Crystal record: TlFe3O6 (P2/c)

The starting structure is that of NaCo3O6 (P2), with Co replaced by Fe, and Na replaced by Tl.

Method
VASP relaxed the atoms and the lattice in PBE+U, with PBE PAW potentials (O, Fe_pv, Tl_d), a 520 eV cutoff, Gaussian smearing of 0.05 eV, U = 5.3 eV on Fe d and 5×3×4 k-points along the computed cell's own vectors. r2SCAN was run once at that geometry, with no U, from the same starting spins. The spins are collinear and spin–orbit coupling is left out, so no moment has an orbital part. An atom's moment is the part within a sphere round it, so the atoms' moments needn't add up to the cell's. In a test, such moments on V to Ni lay typically 0.2 to 0.4 μB from measured ordered moments. In a test, a search of spin orders like the one below ended with antiparallel spins for three in four known antiferromagnets, and with parallel ones for seven in eight ferromagnets.

Computing times, on virtual CPUs of a shared Intel Xeon server
Method | k-points | Work | Runs | Total CPU time
PBE+U (VASP) | 5×3×4 | 1 cell of 20 atoms, relaxed | 10 | 3.4 h
r2SCAN (VASP) | 5×3×4 | 1 cell of 20 atoms, fixed geometry | 1 | 55 min
A total includes any relaxation, mostly from another method's geometry, and further runs for band edges, spin states, other properties or references, whose cells and meshes can differ.

The PBE+U formation energy is against the pure elements, each relaxed by the same method but with no U on Fe. It includes the fitted corrections of Wang et al. (2021) that the Materials Project uses: −0.687 eV for each O and −2.256 eV for each Fe. In a test on known compounds, such values lay typically 0.05 eV per atom from measured enthalpies, and over 0.18 in one case of ten. It doesn't show whether the crystal is stable against other compounds.

Results
Net spin moment of the 20-atom cell: PBE+U gives 0.00 μB, r2SCAN gives 0.00 μB
Formation energy: PBE+U gives −1.449 eV/atom
Volume: PBE+U gives 13.09 Å³ per atom

In PBE+U the state given has antiparallel spins that cancel, and a gap at the computed k-points. Its spins started with sizes of 5 μB on Fe. The crystal was first relaxed from a start with parallel spins, and two other patterns of signs were then tried at that geometry. The lower lay 27 meV per atom of Fe below the first state, so it was relaxed in its turn and is the one given. The first had parallel spins, with a net moment of 30.00 μB for this cell. An order that wasn't tried may lie lower. The relaxation kept the symmetry of the atoms and their starting spins. Any distortions of under 0.02 Å were then averaged out. The crystal started in the space group P2 and ended in P2/c. That change may belong to this one state at 0 K, and need not be seen in a sample.

Structure
The crystal is monoclinic (P2/c). Its 20-atom cell in POSCAR format:
TlFe3O6
1.0
5.2712 0 0.1292
0 9.1301 0
-1.6394 0 5.398
O Fe Tl
12 6 2
Direct
0.2051 0.1666 0.7046
0.7051 0.6667 0.7046
0.7949 0.1666 0.2954
0.2949 0.6667 0.2954
0.7272 0.0067 0.6896
0.2287 0.5079 0.688
0.7287 0.3255 0.688
0.2272 0.8266 0.6896
0.2713 0.3255 0.312
0.7728 0.8266 0.3104
0.2728 0.0067 0.3104
0.7713 0.5079 0.312
0 0.6665 0.5
0.5 0.8388 0.5
0.5 0.4934 0.5
0.5 0.1668 0.5
0 0.34 0.5
0 0.9946 0.5
0 0.1644 0
0.5 0.6689 0

Spin moments in μB, in the same order of atoms:
PBE+U: −0.05 0.05 −0.05 0.05 −0.12 0.08 −0.08 0.12 −0.08 0.12 −0.12 0.08 4.27 4.26 −4.26 −4.27 4.26 −4.26 −0.02 0.02
r2SCAN: −0.07 0.07 −0.07 0.07 −0.15 0.10 −0.10 0.15 −0.10 0.15 −0.15 0.10 4.06 4.06 −4.05 −4.06 4.05 −4.06 −0.03 0.03